Relaxed structures: Ca2AgGa3Al4

One point defect at a time was put into Ca2AgGa3Al4: Ag-on-Ca antisite; Al interstitial; Ca interstitial. The perfect cell has 30 atoms. Its lattice was held, and the atoms relaxed.

Ca2AgGa3Al4 (P-4m2), relaxed in r2SCAN:
{"group": "P-4m2", "cell": {"a": 4.238, "c": 11.112}, "sites": [["Ag", "1a", 0, 0, 0], ["Al", "1c", 0.5, 0.5, 0.5], ["Al", "1d", 0, 0, 0.5], ["Al", "2g", 0, 0.5, 0.1351], ["Ca", "2g", 0, 0.5, 0.7528], ["Ga", "1b", 0.5, 0.5, 0], ["Ga", "2g", 0, 0.5, 0.3605]]}

Ca2AgGa3Al4 (P-4m2), relaxed in PBEsol:
{"group": "P-4m2", "cell": {"a": 4.207, "c": 11.086}, "sites": [["Ag", "1a", 0, 0, 0], ["Al", "1c", 0.5, 0.5, 0.5], ["Al", "1d", 0, 0, 0.5], ["Al", "2g", 0, 0.5, 0.1355], ["Ca", "2g", 0, 0.5, 0.752], ["Ga", "1b", 0.5, 0.5, 0], ["Ga", "2g", 0, 0.5, 0.3599]]}

A neutral Ag-on-Ca antisite in Ca2AgGa3Al4 (P-4m2), 30-atom cell, relaxed in r2SCAN:
30
Lattice="4.238 4.238 0 -4.238 8.476 0 0 0 11.112" pbc="T T T"
Ga -2.119 6.357 0.124
Ag 0 8.476 0.102
Al -2.039 4.156 1.563
Al 2.119 4.238 1.601
Al -2.199 8.558 1.563
Ag 0 2.119 1.713
Ca -0.009 6.371 2.804
Ca 0.009 10.581 2.804
Ga -2.104 4.223 4.052
Ga 2.119 4.238 4.073
Ga -2.134 8.491 4.052
Al 0.002 0.029 5.588
Al 2.089 2.117 5.588
Al -0.002 4.209 5.588
Al -2.119 6.357 5.586
Al 2.149 6.359 5.588
Al 0 8.476 5.59
Ga 0.006 6.346 7.124
Ga -0.006 10.606 7.124
Ga 0 2.119 7.183
Ca -2.096 4.21 8.373
Ca 2.119 4.238 8.421
Ca -2.142 8.504 8.373
Al -0.082 6.434 9.601
Al 0.082 10.518 9.601
Al 0 2.119 9.687
Ag 0.048 4.351 11.082
Ga 2.022 6.329 11.08
Ga -2.022 10.623 11.08
Ag -0.048 12.601 11.082

A neutral Ag-on-Ca antisite in Ca2AgGa3Al4 (P-4m2), 30-atom cell, relaxed in PBEsol:
30
Lattice="4.2071 4.2071 0 -4.2071 8.4141 0 0 0 11.0861" pbc="T T T"
Ag 0 8.414 0.116
Ga -2.104 6.311 0.151
Al -2.012 4.105 1.562
Al 2.104 4.207 1.592
Al -2.195 8.516 1.562
Ag 0 2.104 1.697
Ca -0.015 6.327 2.809
Ca 0.015 10.501 2.809
Ga -2.082 4.183 4.033
Ga -2.125 8.438 4.033
Ga 2.104 4.207 4.051
Al 0.001 0.028 5.582
Al 2.077 2.104 5.584
Al -0.001 4.179 5.582
Al -2.104 6.311 5.569
Al 2.13 6.31 5.584
Al 0 8.414 5.574
Ga 0.003 6.301 7.114
Ga -0.003 10.528 7.114
Ga 0 2.104 7.181
Ca -2.078 4.172 8.341
Ca -2.129 8.449 8.341
Ca 2.104 4.207 8.404
Al -0.106 6.402 9.574
Al 0.106 10.426 9.574
Al 0 2.104 9.672
Ag 0.047 4.328 11.05
Ga 1.995 6.28 11.037
Ga -1.995 10.548 11.037
Ag -0.047 12.5 11.05

A neutral Al interstitial in Ca2AgGa3Al4 (P-4m2), 30-atom cell, relaxed in r2SCAN:
31
Lattice="4.238 4.238 0 -4.238 8.476 0 0 0 11.112" pbc="T T T"
Ga -2.144 6.307 0.073
Ag -0.019 8.394 0.086
Ag -0.027 1.908 0.939
Al -1.991 4.067 1.468
Al 2.113 4.197 1.48
Al -2.215 8.543 1.496
Ca -0.025 6.325 2.741
Ca 0.033 10.505 2.776
Ca 0.008 2.084 3.563
Ga -2.131 8.415 4.001
Ga 2.117 8.413 3.983
Ga 2.13 4.18 4.05
Al -2.11 6.29 5.477
Al -0.001 8.404 5.473
Al -0.014 4.28 5.587
Al 2.024 6.313 5.588
Al -2.022 10.52 5.593
Al 0.012 12.563 5.588
Ga 0.008 2.057 6.981
Ga 0.066 10.471 7.033
Ga -0.059 6.355 7.051
Ca -2.179 8.433 8.242
Ca 2.163 8.355 8.234
Ca 2.128 4.185 8.298
Al -0.009 2.09 9.459
Al -0.176 6.424 9.492
Al 0.142 10.29 9.465
Ag 0.082 4.357 10.922
Ga 1.911 6.319 10.874
Ga -1.92 10.579 10.904
Al -0.014 12.398 10.873

A neutral Al interstitial in Ca2AgGa3Al4 (P-4m2), 30-atom cell, relaxed in PBEsol:
31
Lattice="4.2071 4.2071 0 -4.2071 8.4141 0 0 0 11.0861" pbc="T T T"
Ga -2.134 6.253 0.13
Ag -0.011 8.329 0.121
Ag -0.039 1.897 0.938
Al -1.951 4 1.474
Al 2.093 4.16 1.469
Al -2.212 8.504 1.503
Ca -0.026 6.276 2.746
Ca 0.034 10.432 2.774
Ca 0.013 2.069 3.56
Ga 2.116 4.152 4.031
Ga 2.106 8.348 3.968
Ga -2.115 8.358 3.988
Al -2.094 6.245 5.461
Al 0.001 8.343 5.459
Al -0.012 4.251 5.58
Al 2.008 6.267 5.58
Al -2.003 10.447 5.585
Al 0.012 12.47 5.581
Ga 0.008 2.045 6.969
Ga -0.066 6.316 7.049
Ga 0.074 10.39 7.031
Ca 2.152 8.284 8.191
Ca -2.172 8.385 8.204
Ca 2.116 4.158 8.271
Al -0.007 2.09 9.434
Al 0.175 10.178 9.447
Al -0.222 6.403 9.474
Ga 1.89 6.27 10.81
Al -0.008 12.31 10.818
Ag 0.076 4.334 10.883
Ga -1.906 10.495 10.853

A neutral Ca interstitial in Ca2AgGa3Al4 (P-4m2), 30-atom cell, relaxed in r2SCAN:
31
Lattice="4.238 4.238 0 -4.238 8.476 0 0 0 11.112" pbc="T T T"
Ag -0.176 4.267 0.119
Ga 2.073 6.513 0.108
Ag -4.027 8.433 0.144
Ga -2.071 10.414 0.124
Al 2.1 4.22 1.493
Al 1.95 8.562 1.526
Al -1.982 8.374 1.569
Ca -0.045 2.095 2.675
Ca -0.032 6.285 2.743
Ca -0.065 10.632 2.748
Ga 1.914 8.548 3.948
Ga 2.03 4.195 4.019
Ga -2.103 8.351 3.975
Al -0.287 4.237 5.38
Al 1.99 6.49 5.385
Al -4.177 8.412 5.416
Al -2.173 10.386 5.416
Al -2.227 6.334 5.577
Al -0.085 8.474 5.587
Ga -0.117 2.052 7.006
Ga -0.085 6.342 7.034
Ca 1.935 4.197 7.062
Ga -0.101 10.604 7.098
Ca 2.109 8.413 8.319
Ca -2.179 8.483 8.35
Al 0 6.301 9.547
Al 0.035 2.162 9.648
Ca 2.231 4.238 9.619
Al 0.024 10.531 9.621
Ag -0.035 8.401 11.028
Ga -2.091 6.351 11.065

A neutral Ca interstitial in Ca2AgGa3Al4 (P-4m2), 30-atom cell, relaxed in PBEsol:
31
Lattice="4.2071 4.2071 0 -4.2071 8.4141 0 0 0 11.0861" pbc="T T T"
Ag -0.12 4.243 0.125
Ga 2.106 6.461 0.095
Ga -2.008 10.34 0.132
Ag -3.941 8.375 0.177
Al 2.116 4.191 1.48
Al 1.937 8.513 1.504
Al -1.909 8.321 1.59
Ca -0.045 2.079 2.671
Ca -0.038 6.229 2.744
Ca -0.066 10.573 2.759
Ga 1.84 8.491 3.919
Ga 1.973 4.15 3.995
Ga -2.123 8.298 3.975
Al -0.334 4.196 5.337
Al 1.936 6.422 5.349
Al -2.212 10.326 5.42
Al -0.014 12.566 5.405
Al -2.277 6.296 5.567
Al -0.123 8.452 5.59
Ga -0.184 2.009 7.013
Ga -0.137 6.313 6.988
Ca 1.796 4.177 7.083
Ga -0.156 10.575 7.134
Ca 2.088 8.339 8.269
Ca -2.143 8.422 8.342
Al 0.069 6.187 9.474
Al 0.109 2.194 9.62
Ca 2.361 4.202 9.565
Al 0.093 10.422 9.635
Ga -1.993 6.316 11.037
Ag -0.019 8.273 10.972
